Crystal record: PtPd2NiSiGe3 (Pm)

PtPd2NiSiGe3 was derived from PtPd2NiGe4 (Pm; itself made from NiGe by substitution) by replacing 25% of the Ge by Si in an ordered pattern.

How was it computed?
Structure relaxed by PBEsol in the program Quantum ESPRESSO. Relaxed separately: the machine-learned potential PET-OMat-S.

Computing times, on virtual CPUs of a shared server
Method | k-points | One run
PBEsol (Quantum ESPRESSO) | 7×10×6 | 2.8 min on 8 CPUs
LAK (VASP) | 7×10×6 | not given
PET-OMat-S | n/a | under 1 s on 1 CPU
One run is the wall time to compute the 8-atom cell from scratch, at fixed geometry with those k-points, plus any analysis of its bands, orbitals and charges, which differs between methods.

The density of states is a broadened average over interpolated bands, and can be 20% or more from the value at the Fermi level itself. The properties listed below are for a state with no moment on Ni.

Where are the atoms?
data_PtPd2NiSiGe3
_symmetry_space_group_name_H-M 'Pm'
_symmetry_Int_Tables_number 6
_cell_length_a 5.581
_cell_length_b 3.557
_cell_length_c 6.024
_cell_angle_alpha 90
_cell_angle_beta 90.16
_cell_angle_gamma 90
loop_
_atom_site_label
_atom_site_fract_x
_atom_site_fract_y
_atom_site_fract_z
Ni1 0.9865 0.5 0.8095
Si1 0.6987 0 0.906
Ge1 0.3103 0.5 0.0742
Ge2 0.1742 0 0.5998
Ge3 0.8267 0.5 0.4237
Pd1 0.502 0 0.3111
Pd2 0.5027 0.5 0.6993
Pt1 0.9988 0 0.1763

What does the calculation predict?
Method | Formation energy (eV/atom) | Volume per atom (Å³) | Bulk modulus (GPa) | Density of states within 0.4 eV of E_F (states/eV per atom)
PBEsol | −0.504 | 14.95 | n/a | 0.28
PET-OMat-S | −0.431 | 15.63 | 131 | n/a

It has no band gap in PBEsol.

What is known of its stability?
At 0 K, PET-OMat-S finds no imaginary vibration in a supercell of 64 atoms. Its PBEsol energy of mixing from PtPd2NiGe4 and PtPd2NiSi4 in the Pm structure is +5 meV/atom.